InSbAl2N4 (Pm)

This crystal was modelled from InGaAl2N4 (Pm; itself made from InN by substitution) by replacing Ga by Sb.

VASP relaxed the cell in PBEsol, with PBE PAW potentials (N, Al, In_d, Sb), a 520 eV cutoff, Gaussian smearing of 0.1 eV. That geometry also served for r2SCAN (VASP). A copy was also relaxed with the machine-learned potential PET-MAD-S 1.6.

Computing times, on virtual CPUs of a shared server
Method | k-points | One run
PBEsol (VASP) | 7×11×6 | 2.8 min on 1 CPU
r2SCAN (VASP) | 7×11×6 | 4.2 min on 2 CPUs
PET-MAD-S 1.6 | n/a | under 1 s on 1 CPU
One run is the wall time to compute the 8-atom cell from scratch, at fixed geometry with those k-points, plus any analysis of its bands, orbitals and charges, which differs between methods.

An atom moved by 0.9 Å as the cell relaxed, so its bonds may not be those that it was built with.

Method | Band gap (eV) | Formation energy (eV/atom) | Volume per atom (Å³) | Bulk modulus (GPa)
PBEsol | 0.20 | −0.511 | 13.48 | n/a
PET-MAD-S 1.6 | n/a | −0.560 | 13.39 | 138
r2SCAN | 0.45 | n/a | n/a | n/a

At 0 K, PET-MAD-S 1.6 finds no imaginary vibration in a supercell of 16 atoms.

data_InSbAl2N4
_symmetry_space_group_name_H-M 'Pm'
_symmetry_Int_Tables_number 6
_cell_length_a 5.554
_cell_length_b 3.306
_cell_length_c 5.912
_cell_angle_alpha 90
_cell_angle_beta 96.55
_cell_angle_gamma 90
loop_
_atom_site_label
_atom_site_fract_x
_atom_site_fract_y
_atom_site_fract_z
N1 0.8631 0.5 0.6259
N2 0.5372 0 0.8053
N3 0.8636 0 0.2188
N4 0.3337 0.5 0.3514
Al1 0.5191 0.5 0.6399
Al2 0.9908 0.5 0.3447
Sb1 0.9438 0 0.8511
In1 0.4686 0 0.1629